Mn3NiCu2Al6 (P2/m)

The starting structure is that of Al2MnCu (P4/mmm), with 1/3 of the Cu replaced by Ni in one ordered arrangement.

Method
The geometry is from PBE (VASP, 500 eV cutoff) under symmetry constraints. Single-point runs followed with SCAN (GPAW) and LDA (Quantum ESPRESSO). Values from the machine-learned potential SevenNet-0 follow a separate relaxation.

Computing times, on virtual CPUs of a shared server
Method | k-points | One run
PBE (VASP) | 5×11×4 | not given
LDA (Quantum ESPRESSO) | 5×11×4 | 3.6 min on 16 CPUs
SCAN (GPAW) | 5×11×4 | not given
SevenNet-0 | n/a | under 1 s on 1 CPU
One run is the wall time to compute the 12-atom cell from scratch, at fixed geometry with those k-points, plus any analysis of its bands, orbitals and charges, which differs between methods.

The density of states is a broadened average over interpolated bands, and can be 20% or more from the value at the Fermi level itself. The formation energy's elemental references include antiferromagnetic fcc Mn. The spins were started parallel, and another order may lie lower. The k-mesh alone can make changes of about 3% in the density of states, so its trend here is hardly resolved.

Structure
The crystal is monoclinic (P2/m). Its primitive cell in POSCAR format:
Mn3NiCu2Al6
1.0
7.198 0 -0.0154
0 2.797 0
-3.254 0 7.7454
Al Mn Ni Cu
6 3 1 2
Direct
0.7577 0 0.0826
0.2423 0 0.9174
0.7452 0 0.4142
0.2463 0 0.2446
0.7537 0 0.7554
0.2548 0 0.5858
0.5012 0.5 0.1637
0.5 0.5 0.5
0.4988 0.5 0.8363
0 0.5 0
0.0019 0.5 0.3363
0.9981 0.5 0.6637

Stability
At 0 K, SevenNet-0 finds no imaginary vibration in a supercell of 48 atoms.

Properties
Formation energy (eV/atom): PBE gives −0.328, SevenNet-0 gives −0.323
Spin moment per atom (μB): PBE gives 0.52, SCAN gives 0.66, LDA gives 0.50
Volume per atom (Å³): PBE gives 12.98, SevenNet-0 gives 12.92
Bulk modulus (GPa): SevenNet-0 gives 109
Density of states within 0.4 eV of E_F (states/eV per atom): PBE gives 0.46, SCAN gives 0.40, LDA gives 0.52

It has no band gap in PBE.